Crystal record: Mg12PdIn3 (P4/mmm)

The starting structure is a calculated one from the Alexandria database (agm005913948).

Method
r2SCAN: meta-GGA DFT (VASP), gave the structure
PET-OMat-S: machine-learned potential, relaxed for itself
SCAN+rVV10: meta-GGA DFT (VASP), relaxed for itself

Computing times, on virtual CPUs of a shared Intel Xeon server
Method | k-points | One run
r2SCAN (VASP) | 7×7×2 | not given
r2SCAN (GPAW) | 7×7×2 | 31 min on 8 CPUs
LAK (VASP) | 7×7×2 | not given
SCAN+rVV10 (VASP) | 7×7×2 | not given
HSE06 (VASP) | 8×8×2 | not given
PET-OMat-S | n/a | under 1 s on 1 CPU
One run is the wall time to compute the 16-atom cell from scratch, at fixed geometry with those k-points, plus any analysis of its bands, orbitals and charges, which differs between methods. HSE06 (VASP) takes its exact exchange from every second k-point along each axis.

SCAN+rVV10 is the meta-GGA SCAN with nonlocal correlation for dispersion forces. The density of states is a broadened average over interpolated bands, and can be 20% or more from the value at the Fermi level itself.

Structure
The crystal is tetragonal (P4/mmm). Its primitive cell in extended XYZ format, in Å:
16
Lattice="4.3977 0 0 0 4.3977 0 0 0 17.4333" pbc="T T T"
Mg 0 0 0
Mg 0 0 8.717
Mg 0 0 4.187
Mg 0 0 13.246
Mg 0 2.199 1.91
Mg 0 2.199 15.523
Mg 2.199 0 1.91
Mg 2.199 0 15.523
Mg 0 2.199 6.456
Mg 0 2.199 10.977
Mg 2.199 0 6.456
Mg 2.199 0 10.977
Pd 2.199 2.199 0
In 2.199 2.199 8.717
In 2.199 2.199 4.2
In 2.199 2.199 13.233

Properties
Formation energy (eV/atom): r2SCAN gives −0.166, PET-OMat-S gives −0.138, SCAN+rVV10 gives −0.220
Bulk modulus (GPa): PET-OMat-S gives 42
Density of states within 0.4 eV of E_F (states/eV per atom): r2SCAN gives 0.36, SCAN+rVV10 gives 0.36

Stability
At 0 K, PBEsol in the program VASP finds no imaginary vibration at the zone centre.